W3ZrGeSi7 (I4mm)

W3ZrGeSi7 was derived from W3MoGeSi7 (I4mm; itself made from WSi2 by substitution) by replacing Mo by Zr.

We optimised the atoms and lattice with plane-wave PBE in GPAW, keeping the symmetry. For comparison we relaxed it with the machine-learned potential PET-OMAD-S.

Computing times, on virtual CPUs of a shared server
Method | k-points | One run
PBE (GPAW) | 7×7×7 | 3.1 min on 8 CPUs
r2SCAN (VASP) | 7×7×7 | not given
PET-OMAD-S | n/a | under 1 s on 1 CPU
One run is the wall time to compute the 12-atom cell from scratch, at fixed geometry with those k-points, plus any analysis of its bands, orbitals and charges, which differs between methods.

The density of states is a broadened average over interpolated bands, and can be 20% or more from the value at the Fermi level itself.

The crystal is tetragonal (I4mm). Its primitive cell in extended XYZ format, in Å:
12
Lattice="1.2423 -3.033 3.2775 -1.2423 3.033 3.2775 -7.5181 -3.0795 3.2775" pbc="T T T"
Si -4.406 -3.576 4.916
Si -1.841 -2.525 4.916
Si -1.223 -0.501 3.278
Si -6.308 -2.584 6.555
Si -5.648 -0.543 4.916
Si -3.084 0.508 4.916
Si -1.25 -0.512 6.555
Ge -6.28 -2.572 3.278
Zr -3.745 -1.534 3.278
W -0.643 1.507 4.916
W 0.599 -1.526 4.916
W -3.762 -1.541 6.555

Formation energy (eV/atom): PBE gives −0.274, PET-OMAD-S gives −0.375
Volume per atom (Å³): PBE gives 14.55, PET-OMAD-S gives 14.17
Bulk modulus (GPa): PET-OMAD-S gives 188
Density of states within 0.4 eV of E_F (states/eV per atom): PBE gives 0.28

It has no band gap in PBE.

At 0 K, PET-OMAD-S finds no imaginary vibration in a supercell of 48 atoms.